Relaxed structures: CdSnO2

One point defect at a time was put into CdSnO2: O vacancy (site 2 of 6); O vacancy (site 6 of 6); Cd vacancy (site 3 of 3). The perfect cell has 24 atoms. Its lattice was held, and the atoms relaxed.

CdSnO2 (Pm), relaxed in r2SCAN+rVV10 (VASP):
{"group": "Pm", "cell": {"a": 6.537, "b": 3.361, "c": 9.523, "beta": 105.94}, "sites": [["Cd", "1a", 0.5634, 0, 0.0792], ["Cd", "1a", 0.7527, 0, 0.7344], ["Cd", "1b", 0.2586, 0.5, 0.7751], ["O", "1a", 0.2119, 0, 0.077], ["O", "1a", 0.4857, 0, 0.8372], ["O", "1a", 0.6678, 0, 0.4907], ["O", "1b", 0.0397, 0.5, 0.5572], ["O", "1b", 0.6197, 0.5, 0.2358], ["O", "1b", 0.9554, 0.5, 0.8401], ["Sn", "1a", 0.9655, 0, 0.4164], ["Sn", "1b", 0.0149, 0.5, 0.0652], ["Sn", "1b", 0.4647, 0.5, 0.3918]]}

CdSnO2 (Pm), relaxed in rev-vdW-DF2 (VASP):
{"group": "Pm", "cell": {"a": 6.585, "b": 3.41, "c": 9.587, "beta": 106.22}, "sites": [["Cd", "1a", 0.5589, 0, 0.0792], ["Cd", "1a", 0.7503, 0, 0.7354], ["Cd", "1b", 0.2572, 0.5, 0.776], ["O", "1a", 0.2117, 0, 0.0797], ["O", "1a", 0.4834, 0, 0.8383], ["O", "1a", 0.6665, 0, 0.4913], ["O", "1b", 0.0479, 0.5, 0.5559], ["O", "1b", 0.6276, 0.5, 0.2341], ["O", "1b", 0.9521, 0.5, 0.8397], ["Sn", "1a", 0.9663, 0, 0.416], ["Sn", "1b", 0.0137, 0.5, 0.0668], ["Sn", "1b", 0.4645, 0.5, 0.3878]]}

CdSnO2 (Pm), relaxed in vdW-DF2 (SIESTA):
{"group": "Pm", "cell": {"a": 6.899, "b": 3.599, "c": 9.909, "beta": 105.89}, "sites": [["Cd", "1a", 0.2551, 0, 0.7758], ["Cd", "1b", 0.5318, 0.5, 0.0794], ["Cd", "1b", 0.7429, 0.5, 0.7422], ["O", "1a", 0.0878, 0, 0.5502], ["O", "1a", 0.6276, 0, 0.2237], ["O", "1a", 0.9435, 0, 0.8315], ["O", "1b", 0.1996, 0.5, 0.0833], ["O", "1b", 0.4722, 0.5, 0.8402], ["O", "1b", 0.6788, 0.5, 0.499], ["Sn", "1a", 0.0046, 0, 0.0624], ["Sn", "1a", 0.4822, 0, 0.3909], ["Sn", "1b", 0.9741, 0.5, 0.4212]]}

A neutral O vacancy (site 2 of 6) in CdSnO2 (Pm), 24-atom cell, relaxed in r2SCAN+rVV10 (VASP):
23
Lattice="0 6.7215 0 6.4258 -3.3607 -1.2031 -4.2553 0 -8.5193" pbc="T T T"
O 2.469 -1.68 -8.151
O -0.508 -0.015 -7.714
O -0.508 3.376 -7.714
Cd 1.75 0.291 -7.342
Cd 1.75 3.07 -7.342
Cd -1.678 1.68 -6.901
Cd -1.715 5.041 -6.939
O 2.292 -0.004 -5.022
O 2.292 3.365 -5.022
O -2.006 5.041 -4.805
Sn 4.481 0.006 -4.708
O -1.946 1.68 -4.746
Sn 4.481 3.355 -4.708
Sn 1.376 1.68 -3.973
Sn 1.398 5.041 -4.015
O 2.995 -1.68 -2.762
O 2.94 1.68 -2.684
Cd 3.2 -0.025 -1.319
Cd 3.2 3.385 -1.319
Sn -0.292 5.041 -0.807
O 1 -0.034 -0.71
O 1 3.394 -0.71
Sn -0.215 1.68 -0.433

A neutral O vacancy (site 2 of 6) in CdSnO2 (Pm), 24-atom cell, relaxed in rev-vdW-DF2 (VASP):
23
Lattice="0 6.8205 0 6.4756 -3.4102 -1.1963 -4.306 0 -8.5658" pbc="T T T"
O 2.452 -1.705 -8.179
O -0.515 0.029 -7.776
O -0.515 3.382 -7.776
Cd 1.77 0.314 -7.376
Cd 1.77 3.096 -7.376
Cd -1.735 1.705 -6.942
Cd -1.502 5.115 -6.899
O 2.257 -0.008 -5.027
O 2.257 3.418 -5.027
O -1.939 1.705 -4.769
O -2.077 5.115 -4.842
Sn 4.477 0.002 -4.711
Sn 4.477 3.408 -4.711
Sn 1.381 5.115 -3.994
Sn 1.375 1.705 -3.929
O 3.042 -1.705 -2.77
O 3.038 1.705 -2.703
Sn 6.223 -1.705 -1.641
Cd 3.184 -0.024 -1.322
Cd 3.184 3.434 -1.322
O 0.979 -0.013 -0.763
O 0.979 3.423 -0.763
Sn -0.298 5.115 -0.823

A neutral O vacancy (site 2 of 6) in CdSnO2 (Pm), 24-atom cell, relaxed in vdW-DF2 (SIESTA):
23
Lattice="0 7.1974 0 6.7776 -3.5987 -1.2859 -4.4419 0 -8.8579" pbc="T T T"
O 2.626 -1.799 -8.44
O -0.52 0.079 -8.08
O -0.52 3.52 -8.08
Cd 1.87 0.354 -7.638
Cd 1.87 3.245 -7.638
Cd -1.787 1.799 -7.193
Cd -1.178 5.398 -7.127
O 2.427 -0.009 -5.257
O 2.427 3.608 -5.257
O -2.129 5.398 -5.163
Sn 4.724 0.025 -5.036
O -1.783 1.799 -4.96
Sn 4.724 3.574 -5.036
Sn 1.549 5.398 -4.179
Sn 1.55 1.799 -4.07
O 3.195 -1.799 -2.784
O 3.253 1.799 -2.724
Sn 6.448 -1.799 -1.674
Cd 3.153 -0.019 -1.358
Cd 3.153 3.618 -1.358
O 0.913 -0.007 -0.841
O 0.913 3.606 -0.841
Sn -0.356 5.398 -0.755

A neutral O vacancy (site 6 of 6) in CdSnO2 (Pm), 24-atom cell, relaxed in r2SCAN+rVV10 (VASP):
23
Lattice="0 6.7215 0 6.4258 -3.3607 -1.2031 -4.2553 0 -8.5193" pbc="T T T"
O 2.469 -1.68 -8.305
O 2.498 1.68 -8.19
O -0.5 -0.009 -7.779
O -0.5 3.37 -7.779
Cd 1.59 -0.029 -7.139
Cd -1.724 1.68 -7.076
Cd 1.59 3.389 -7.139
Cd -1.709 5.041 -6.991
O 2.259 -0.021 -4.977
O 2.259 3.381 -4.977
O -2.001 1.68 -4.885
Sn 4.477 -0.027 -4.78
Sn 4.477 3.388 -4.78
O -1.932 5.041 -4.789
Sn 1.364 1.68 -3.894
Sn 1.518 5.041 -3.698
O 2.913 1.68 -2.604
Cd 3.242 -0.227 -1.471
Cd 3.242 3.587 -1.471
O 1.051 -0.048 -0.792
O 1.051 3.408 -0.792
Sn -0.142 1.68 -0.614
Sn -0.229 5.041 -0.476

A neutral O vacancy (site 6 of 6) in CdSnO2 (Pm), 24-atom cell, relaxed in rev-vdW-DF2 (VASP):
23
Lattice="0 6.8205 0 6.4756 -3.4102 -1.1963 -4.306 0 -8.5658" pbc="T T T"
O 2.487 -1.705 -8.34
O 2.521 1.705 -8.227
O -0.531 -0.008 -7.81
O -0.531 3.419 -7.81
Cd 1.587 -0.026 -7.194
Cd 1.587 3.436 -7.194
Cd -1.736 1.705 -7.078
Cd -1.717 5.115 -6.992
O 2.232 -0.018 -5.007
O 2.232 3.429 -5.007
O -1.979 1.705 -4.878
Sn 4.477 -0.028 -4.756
Sn 4.477 3.438 -4.756
O -1.893 5.115 -4.778
Sn 1.376 1.705 -3.86
Sn 1.487 5.115 -3.72
O 3.014 1.705 -2.625
Cd 3.25 -0.236 -1.466
Cd 3.25 3.647 -1.466
O 1.041 -0.05 -0.864
O 1.041 3.46 -0.864
Sn -0.152 1.705 -0.636
Sn -0.237 5.115 -0.496

A neutral O vacancy (site 6 of 6) in CdSnO2 (Pm), 24-atom cell, relaxed in vdW-DF2 (SIESTA):
23
Lattice="0 7.1974 0 6.7776 -3.5987 -1.2859 -4.4419 0 -8.8579" pbc="T T T"
O 2.704 -1.799 -8.595
O 2.724 1.799 -8.506
O -0.55 -0.01 -8.046
O -0.55 3.609 -8.046
Cd 1.688 -0.016 -7.549
Cd 1.688 3.614 -7.549
Cd -1.711 1.799 -7.249
Cd -1.709 5.398 -7.178
O 2.363 -0.025 -5.289
O 2.363 3.624 -5.289
Sn 4.697 -0.023 -4.981
O -1.835 1.799 -4.997
Sn 4.697 3.621 -4.981
O -1.681 5.398 -4.909
Sn 1.536 5.398 -4.059
Sn 1.534 1.799 -4.012
O 3.204 1.799 -2.68
Sn 6.511 1.799 -1.782
Cd 3.265 -0.252 -1.472
Cd 3.265 3.851 -1.472
O 0.997 -0.059 -1.013
O 0.997 3.658 -1.013
Sn -0.162 1.799 -0.608

A neutral Cd vacancy (site 3 of 3) in CdSnO2 (Pm), 24-atom cell, relaxed in r2SCAN+rVV10 (VASP):
23
Lattice="0 6.7215 0 6.4258 -3.3607 -1.2031 -4.2553 0 -8.5193" pbc="T T T"
O 2.725 -1.674 -8.325
O 2.725 1.674 -8.325
O -0.591 0 -7.797
Cd 1.545 0 -7.47
Cd 1.94 3.361 -7.132
Cd -1.515 1.74 -6.779
Cd -1.515 4.982 -6.779
O -0.144 3.361 -6.737
O 1.686 0 -5.233
O 2.182 3.361 -4.861
Sn 3.723 0 -4.796
O -2.08 1.736 -4.576
O -2.08 4.985 -4.576
Sn 4.318 3.361 -4.333
Sn 1.183 1.742 -3.844
Sn 1.183 4.98 -3.844
O 3.171 -1.351 -3.288
O 3.171 1.351 -3.288
Cd 3.329 0 -1.443
O 1.099 0 -1.088
O 1.116 3.361 -1.085
Sn -0.061 1.701 -0.603
Sn -0.061 5.021 -0.603

A neutral Cd vacancy (site 3 of 3) in CdSnO2 (Pm), 24-atom cell, relaxed in rev-vdW-DF2 (VASP):
23
Lattice="0 6.8205 0 6.4756 -3.4102 -1.1963 -4.306 0 -8.5658" pbc="T T T"
O 2.727 -1.691 -8.335
O 2.727 1.691 -8.335
O -0.616 0 -7.819
Cd 1.537 0 -7.478
Cd 1.901 3.41 -7.172
O -0.22 3.41 -7.036
Cd -1.545 1.764 -6.799
Cd -1.545 5.056 -6.799
O 1.732 0 -5.24
O 2.188 3.41 -4.892
Sn 3.776 0 -4.794
O -1.995 1.785 -4.563
O -1.995 5.036 -4.563
Sn 4.354 3.41 -4.327
Sn 1.208 1.762 -3.816
Sn 1.208 5.058 -3.816
O 3.232 -1.37 -3.264
O 3.232 1.37 -3.264
Cd 3.304 0 -1.413
O 1.016 3.41 -1.2
O 1.063 0 -1.13
Sn -0.112 1.718 -0.588
Sn -0.112 5.102 -0.588

A neutral Cd vacancy (site 3 of 3) in CdSnO2 (Pm), 24-atom cell, relaxed in vdW-DF2 (SIESTA):
23
Lattice="0 7.1974 0 6.7776 -3.5987 -1.2859 -4.4419 0 -8.8579" pbc="T T T"
O 2.85 -1.791 -8.568
O 2.85 1.791 -8.568
O -0.627 0 -8.072
Cd 1.626 0 -7.729
O -0.35 3.599 -7.542
Cd 1.853 3.599 -7.503
Cd -1.612 1.867 -7.026
Cd -1.612 5.33 -7.026
O 1.954 0 -5.453
O 2.32 3.599 -5.166
Sn 4.074 0 -4.983
O -1.866 1.94 -4.674
O -1.866 5.258 -4.674
Sn 4.568 3.599 -4.574
Sn 1.382 1.849 -3.994
Sn 1.382 5.348 -3.994
O 3.494 -1.421 -3.385
O 3.494 1.421 -3.385
Cd 3.338 0 -1.46
O 1.067 0 -1.253
O 0.963 3.599 -1.274
Sn -0.123 1.809 -0.572
Sn -0.123 5.389 -0.572
